Crystal record: HfMoNiGa5 (Pmm2)

HfMoNiGa5 was derived from TiMoNiAl5 (Pmm2; itself made from TiMoAl6 by substitution) by replacing Al by Ga, then replacing Ti by Hf.

r2SCAN: meta-GGA DFT (VASP), gave the structure
SevenNet-l3i5: machine-learned potential, relaxed for itself

Computing times, on virtual CPUs of a shared Intel Xeon server
Method | k-points | One run
r2SCAN (VASP) | 11×11×5 | not given
r2SCAN (GPAW) | 11×11×5 | 5.5 min on 8 CPUs
mBEEF (VASP) | 11×11×5 | not given
SevenNet-l3i5 | n/a | under 1 s on 1 CPU
One run is the wall time to compute the 8-atom cell from scratch, at fixed geometry with those k-points, plus any analysis of its bands, orbitals and charges, which differs between methods.

The properties listed below are for a state with no moment on Ni. The density of states is a broadened average over interpolated bands, and can be 20% or more from the value at the Fermi level itself.

data_HfMoNiGa5
_symmetry_space_group_name_H-M 'Pmm2'
_symmetry_Int_Tables_number 25
_cell_length_a 3.681
_cell_length_b 3.759
_cell_length_c 8.831
_cell_angle_alpha 90
_cell_angle_beta 90
_cell_angle_gamma 90
loop_
_atom_site_label
_atom_site_fract_x
_atom_site_fract_y
_atom_site_fract_z
Ga1 0.5 0.5 0.0373
Ga2 0 0 0.4407
Ga3 0.5 0 0.7633
Ga4 0.5 0 0.2397
Ga5 0 0.5 0.7618
Hf1 0.5 0.5 0.5076
Ni1 0 0.5 0.2511
Mo1 0 0 0.9986

Method | Formation energy (eV/atom) | Volume per atom (Å³) | Bulk modulus (GPa) | Density of states at E_F (states/eV per atom)
r2SCAN | −0.277 | 15.28 | n/a | 0.49
SevenNet-l3i5 | −0.268 | 15.50 | 133 | n/a

It has no band gap in r2SCAN, and the states at the Fermi level are mainly Mo d, Ni d and Hf d.

At 0 K, SevenNet-l3i5 finds it unstable, with imaginary vibration in a supercell of 32 atoms (down to 32i cm⁻¹).